Relaxed structures: YScGaN3

In YScGaN3, one Ga atom in 4 was replaced by Si, Zn or Pb. All runs used one cell of 24 atoms, in which the atoms and the lattice relaxed.

Si substituting for Ga in YScGaN3 (P3m1), 1 in 4, relaxed in PBEsol (VASP):
{"group": "P3m1", "cell": {"a": 6.378, "c": 7.725}, "sites": [["Ga", "3d", 0.0003, 0.5001, 0.994], ["N", "1a", 0, 0, 0.5134], ["N", "1b", "1/3", "2/3", 0.1369], ["N", "1c", "2/3", "1/3", 0.8467], ["N", "3d", 0, 0.5, 0.5155], ["N", "3d", 0.1562, 0.3124, 0.8498], ["N", "3d", 0.3144, 0.1572, 0.1347], ["Sc", "1b", "1/3", "2/3", 0.681], ["Sc", "3d", 0.3341, 0.1671, 0.6785], ["Si", "1a", 0, 0, 0.9931], ["Y", "1c", "2/3", "1/3", 0.3224], ["Y", "3d", 0.167, 0.3341, 0.3296]]}

Zn substituting for Ga in YScGaN3 (P3m1), 1 in 4, spin-polarized, relaxed in PBEsol (VASP):
{"group": "P3m1", "cell": {"a": 6.494, "c": 7.658}, "sites": [["Ga", "3d", 0.5004, 0.0008, 0.995], ["N", "1a", 0, 0, 0.5131], ["N", "1b", "1/3", "2/3", 0.1437], ["N", "1c", "2/3", "1/3", 0.839], ["N", "3d", 0.0011, 0.5005, 0.5125], ["N", "3d", 0.1703, 0.3406, 0.8376], ["N", "3d", 0.3413, 0.1707, 0.1455], ["Sc", "1b", "1/3", "2/3", 0.6793], ["Sc", "3d", 0.3304, 0.1652, 0.6851], ["Y", "1c", "2/3", "1/3", 0.3318], ["Y", "3d", 0.1659, 0.3318, 0.3233], ["Zn", "1a", 0, 0, 0.9956]]}

Pb substituting for Ga in YScGaN3 (P3m1), 1 in 4, relaxed in PBEsol (VASP):
{"group": "P3m1", "cell": {"a": 6.504, "c": 7.851}, "sites": [["Ga", "3d", 0.0007, 0.5004, 0.9949], ["N", "1a", 0, 0, 0.5136], ["N", "1b", "1/3", "2/3", 0.1426], ["N", "1c", "2/3", "1/3", 0.8415], ["N", "3d", 0.1725, 0.3451, 0.8366], ["N", "3d", 0.345, 0.1725, 0.1481], ["N", "3d", 0.5004, 0.0008, 0.5138], ["Pb", "1a", 0, 0, 0.9931], ["Sc", "1b", "1/3", "2/3", 0.6763], ["Sc", "3d", 0.3383, 0.1692, 0.6743], ["Y", "1c", "2/3", "1/3", 0.3321], ["Y", "3d", 0.1679, 0.3357, 0.3325]]}
